Relaxed structures: LiZnP

The outermost plane of Li on both faces of a (110) film of LiZnP was replaced by Cu, Ag or In. The film has 21 atoms in its cell. They relaxed, at the in-plane lattice that an earlier step gave it.

A (110) film of LiZnP, about 14 Å thick, relaxed in PBE:
21
Lattice="5.7473 0 0 0 4.0639 0 0 0 25.1918" pbc="T T F"
Li 1.402 0 6.305
P 2.882 2.032 6.447
Zn 3.997 0 6.919
P 0.06 0 8.499
Zn 1.515 2.032 8.472
Li 4.375 2.032 8.573
Li 1.466 0 10.554
Zn 4.334 0 10.574
P 2.901 2.032 10.569
P 0.036 0 12.596
Zn 1.48 2.032 12.596
Li 4.346 2.032 12.596
Li 1.466 0 14.638
Zn 4.334 0 14.618
P 2.901 2.032 14.623
Li 4.375 2.032 16.619
P 0.06 0 16.693
Zn 1.515 2.032 16.72
Zn 3.997 0 18.273
P 2.882 2.032 18.744
Li 1.402 0 18.886

A (110) film of LiZnP, about 14 Å thick, relaxed in r2SCAN:
21
Lattice="5.7473 0 0 0 4.0639 0 0 0 25.1918" pbc="T T F"
Li 1.402 0 6.33
P 2.892 2.032 6.531
Zn 3.983 0 6.995
P 0.057 0 8.538
Zn 1.507 2.032 8.518
Li 4.388 2.032 8.619
Li 1.47 0 10.574
Zn 4.331 0 10.595
P 2.9 2.032 10.59
P 0.034 0 12.596
Zn 1.479 2.032 12.596
Li 4.351 2.032 12.596
Li 1.47 0 14.618
Zn 4.331 0 14.597
P 2.9 2.032 14.602
Li 4.388 2.032 16.573
P 0.057 0 16.654
Zn 1.507 2.032 16.674
Zn 3.983 0 18.197
P 2.892 2.032 18.66
Li 1.402 0 18.862

A (110) film of LiZnP, about 14 Å thick, with Cu for the outermost Li, relaxed in PBE:
21
Lattice="5.7473 0 0 0 4.0639 0 0 0 25.5811" pbc="T T F"
P 2.816 2.032 6.539
Zn 4.112 0 6.965
Cu 1.654 0 7.061
P 0 0 8.7
Zn 1.497 2.032 8.682
Li 4.303 2.032 8.698
Li 1.429 0 10.743
Zn 4.29 0 10.783
P 2.873 2.032 10.76
P 0.007 0 12.791
Zn 1.45 2.032 12.791
Li 4.319 2.032 12.791
Li 1.429 0 14.838
Zn 4.29 0 14.798
P 2.873 2.032 14.821
P 0 0 16.881
Zn 1.497 2.032 16.899
Li 4.303 2.032 16.883
Cu 1.654 0 18.52
Zn 4.112 0 18.616
P 2.816 2.032 19.042

A (110) film of LiZnP, about 14 Å thick, with Cu for the outermost Li, relaxed in r2SCAN:
21
Lattice="5.7473 0 0 0 4.0639 0 0 0 25.5811" pbc="T T F"
P 2.823 2.032 6.629
Zn 4.092 0 7.045
Cu 1.677 0 7.156
P 5.743 0 8.737
Zn 1.487 2.032 8.724
Li 4.312 2.032 8.748
Li 1.432 0 10.764
Zn 4.288 0 10.803
P 2.87 2.032 10.782
P 0.004 0 12.791
Zn 1.447 2.032 12.791
Li 4.323 2.032 12.791
Li 1.432 0 14.817
Zn 4.288 0 14.778
P 2.87 2.032 14.799
P 5.743 0 16.844
Li 4.312 2.032 16.833
Zn 1.487 2.032 16.857
Cu 1.677 0 18.425
Zn 4.092 0 18.536
P 2.823 2.032 18.952

A (110) film of LiZnP, about 14 Å thick, with Ag for the outermost Li, relaxed in PBE:
21
Lattice="5.7473 0 0 0 4.0639 0 0 0 25.5811" pbc="T T F"
Ag 1.285 0 6.425
P 2.933 2.032 6.602
Zn 4.106 0 6.95
P 0.048 0 8.715
Zn 1.533 2.032 8.66
Li 4.348 2.032 8.734
Li 1.467 0 10.744
Zn 4.31 0 10.782
P 2.901 2.032 10.767
P 0.036 0 12.791
Zn 1.475 2.032 12.791
Li 4.351 2.032 12.791
Li 1.467 0 14.837
Zn 4.31 0 14.799
P 2.901 2.032 14.814
Li 4.348 2.032 16.847
P 0.048 0 16.866
Zn 1.533 2.032 16.922
Zn 4.106 0 18.631
P 2.933 2.032 18.979
Ag 1.285 0 19.157

A (110) film of LiZnP, about 14 Å thick, with Ag for the outermost Li, relaxed in r2SCAN:
21
Lattice="5.7473 0 0 0 4.0639 0 0 0 25.5811" pbc="T T F"
Ag 1.298 0 6.507
P 2.95 2.032 6.677
Zn 4.086 0 7.041
Zn 1.528 2.032 8.702
P 0.042 0 8.761
Li 4.36 2.032 8.784
Li 1.469 0 10.768
Zn 4.306 0 10.804
P 2.897 2.032 10.789
P 0.03 0 12.791
Zn 1.469 2.032 12.791
Li 4.354 2.032 12.791
Li 1.469 0 14.813
Zn 4.306 0 14.777
P 2.897 2.032 14.792
P 0.042 0 16.82
Li 4.36 2.032 16.798
Zn 1.528 2.032 16.88
Zn 4.086 0 18.541
P 2.95 2.032 18.904
Ag 1.298 0 19.074

A (110) film of LiZnP, about 14 Å thick, with In for the outermost Li, relaxed in PBE:
21
Lattice="5.7473 0 0 0 4.0639 0 0 0 25.5811" pbc="T T F"
In 1.116 0 5.666
P 2.921 2.032 6.65
Zn 4.125 0 6.993
P 0.077 0 8.708
Zn 1.521 2.032 8.656
Li 4.38 2.032 8.77
Li 1.491 0 10.749
Zn 4.357 0 10.765
P 2.919 2.032 10.76
P 0.054 0 12.791
Zn 1.493 2.032 12.791
Li 4.363 2.032 12.791
Li 1.491 0 14.832
Zn 4.357 0 14.816
P 2.919 2.032 14.822
Li 4.38 2.032 16.811
P 0.077 0 16.873
Zn 1.521 2.032 16.925
Zn 4.125 0 18.588
P 2.921 2.032 18.932
In 1.116 0 19.915

A (110) film of LiZnP, about 14 Å thick, with In for the outermost Li, relaxed in r2SCAN:
21
Lattice="5.7473 0 0 0 4.0639 0 0 0 25.5811" pbc="T T F"
In 1.124 0 5.768
P 2.922 2.032 6.723
Zn 4.129 0 7.04
P 0.07 0 8.749
Zn 1.516 2.032 8.704
Li 4.384 2.032 8.808
Li 1.494 0 10.77
Zn 4.352 0 10.787
P 2.917 2.032 10.782
P 0.051 0 12.791
Zn 1.49 2.032 12.791
Li 4.368 2.032 12.791
Li 1.494 0 14.812
Zn 4.352 0 14.794
P 2.917 2.032 14.8
P 0.07 0 16.832
Li 4.384 2.032 16.773
Zn 1.516 2.032 16.877
Zn 4.129 0 18.541
P 2.922 2.032 18.858
In 1.124 0 19.813
